Relaxed structures: TaRu2

In TaRu2, every Ta atom was replaced by Mo or W. Each began in the structure of TaRu2, and the atoms and the lattice relaxed within its symmetry.

WRu2 (Fd-3m), held on the lattice of TaRu2, relaxed in PBE (ABINIT):
{"group": "Fd-3m", "origin": 2, "cell": {"a": 7.203}, "sites": [["Ru", "16d", 0, 0, 0.5], ["W", "8a", 0.125, 0.125, 0.125]]}
